Crystal record: Zn12SiGe5O24 (P1)

Zn12SiGe5O24 was modelled from Zn2SiO4 (R-3) by replacing 83.3% of the Si by Ge in an ordered pattern.

The DFT code relaxed the cell in r2SCAN, with the DFT code's soft PAW datasets, plane waves to 500 eV, Gaussian smearing of 0.02 eV. That geometry also served for the hybrid HSE06.

Computing times, on virtual CPUs of a shared AMD EPYC server
Method | k-points | One run
r2SCAN | 3×3×3 | 2.7 min on 4 CPUs
HSE06 | 2×2×2 | 2 min on 4 CPUs
One run is the wall time to compute the 42-atom cell from scratch, at fixed geometry with those k-points, plus any analysis of its bands, orbitals and charges, which differs between methods. Semilocal runs correct the energies, forces and stresses of HSE06 for a coarse k-mesh, and a single run's time leaves them out.

The HSE06 k-mesh is coarse, which can put its gap about 0.05 eV off.

The crystal is triclinic (P1). Its primitive cell in extended XYZ format, in Å:
42
Lattice="7.1087 4.0898 3.1594 -7.1057 4.0946 3.1464 0.0057 -8.1943 3.1658" pbc="T T T"
O -2.338 1.246 7.093
O 2.27 1.4 7.093
O 0.095 -2.654 7.12
O 2.334 -1.254 2.368
O -2.25 -1.297 2.369
O -0.083 2.622 2.37
O -2.389 1.012 3.717
O 2.131 1.519 3.817
O 0.235 -2.578 3.8
O 2.37 -1.085 5.653
O -2.099 -1.516 5.663
O -0.241 2.576 5.655
O 4.707 5.072 4.169
O 2.096 -6.662 4.079
O -6.811 1.512 4.045
O -4.763 -5.111 5.398
O -2.083 6.671 5.399
O 6.807 -1.575 5.426
O 4.829 -0.051 3.954
O -2.344 4.177 3.935
O -2.463 -4.14 3.924
O -4.813 0.055 5.53
O 2.35 -4.184 5.55
O 2.592 4.135 5.543
Ge -1.244 2.629 7.101
Ge -1.649 -2.404 7.113
Ge 2.904 -0.241 7.097
Ge 1.247 -2.638 2.367
Ge 1.663 2.399 2.37
Si -2.89 0.217 2.37
Zn -2.881 0.29 5.488
Zn 1.728 2.384 5.519
Zn 1.166 -2.642 5.512
Zn 2.9 -0.294 3.948
Zn -1.723 -2.338 3.929
Zn -1.206 2.594 3.945
Zn -1.227 -5.635 3.983
Zn 5.459 1.787 3.974
Zn -4.248 3.832 3.941
Zn 1.251 5.548 5.504
Zn -5.461 -1.771 5.516
Zn 4.254 -3.816 5.555

Property | Method and value
Band gap (eV) | r2SCAN gives 2.83, HSE06 gives 4.17
Formation energy (eV/atom) | r2SCAN gives −1.828
Volume per atom (Å³) | r2SCAN gives 13.13
Mean static permittivity | r2SCAN gives 7.7

In r2SCAN the gap is direct; the valence edge is mainly O p; the conduction edge is mainly Zn s and O s.

At 0 K, r2SCAN finds no imaginary vibration at the zone centre.